Relaxed structures: C12H8AgN5O3

In C12H8AgN5O3, every Ag atom was replaced by Cu or Au. Each began in the structure of C12H8AgN5O3, and the atoms and the lattice relaxed within its symmetry.

C12H8AuN5O3 (C2), relaxed in r2SCAN+D3(BJ)-ATM:
{"group": "C2", "cell": {"a": 26.251, "b": 7.025, "c": 3.583, "beta": 94.05}, "sites": [["Au", "2b", 0, 0.6016, 0.5], ["C", "4c", 0.1008, 0.4346, 0.4105], ["C", "4c", 0.1044, 0.7454, 0.6379], ["C", "4c", 0.1536, 0.423, 0.4212], ["C", "4c", 0.1576, 0.7403, 0.6583], ["C", "4c", 0.1828, 0.5769, 0.5468], ["C", "4c", 0.1851, 0.9023, 0.7989], ["H", "4c", 0.0759, 0.3188, 0.3129], ["H", "4c", 0.0832, 0.8682, 0.7243], ["H", "4c", 0.1713, 0.2936, 0.3311], ["H", "4c", 0.2241, 0.5722, 0.5621], ["N", "2a", 0, 0.0869, 0], ["N", "4c", 0.0771, 0.5941, 0.5162], ["N", "4c", 0.207, 0.0342, 0.9177], ["O", "2a", 0, 0.2654, 0], ["O", "4c", 0.0393, 0.9987, 0.1203]]}
